Relaxed structures: MgCdZn2O4

In MgCdZn2O4, every Cd atom was replaced by Cu or Ge. Each began in the structure of MgCdZn2O4, and the atoms and the lattice relaxed within its symmetry.

MgCuZn2O4 (Cm), spin-polarized, relaxed in PBE (VASP):
{"group": "Cm", "cell": {"a": 11.97, "b": 3.276, "c": 5.667, "beta": 118.17}, "sites": [["Cu", "2a", 0.2514, 0.5, 0.0797], ["Mg", "2a", 0.2505, 0, 0.579], ["O", "2a", 0.0591, 0.5, 0.8948], ["O", "2a", 0.0623, 0, 0.3971], ["O", "2a", 0.3087, 0, 0.9739], ["O", "2a", 0.3095, 0.5, 0.4796], ["Zn", "2a", 0.4983, 0.5, 0.6648], ["Zn", "2a", 0.4995, 0, 0.1705]]}

MgGeZn2O4 (Cm), relaxed in PBE (VASP):
{"group": "Cm", "cell": {"a": 12.128, "b": 3.303, "c": 5.584, "beta": 113.88}, "sites": [["Ge", "2a", 0.24, 0.5, 0.4289], ["Mg", "2a", 0.2841, 0, 0.9522], ["O", "2a", 0.0876, 0, 0.7411], ["O", "2a", 0.2938, 0.5, 0.1639], ["O", "2a", 0.3325, 0, 0.6241], ["O", "2a", 0.4766, 0, 0.1426], ["Zn", "2a", 0.0045, 0, 0.3501], ["Zn", "2a", 0.0202, 0.5, 0.8366]]}

MgGeZn2O4 (Cm), held on the lattice of MgCdZn2O4, relaxed in PBE (VASP):
{"group": "Cm", "cell": {"a": 12.3, "b": 3.371, "c": 5.872, "beta": 118.16}, "sites": [["Ge", "2a", 0.2421, 0.5, 0.4163], ["Mg", "2a", 0.2833, 0, 0.9536], ["O", "2a", 0.0846, 0, 0.7423], ["O", "2a", 0.2996, 0.5, 0.1704], ["O", "2a", 0.3296, 0, 0.6232], ["O", "2a", 0.4787, 0, 0.1426], ["Zn", "2a", 0.0024, 0, 0.3493], ["Zn", "2a", 0.0191, 0.5, 0.8417]]}
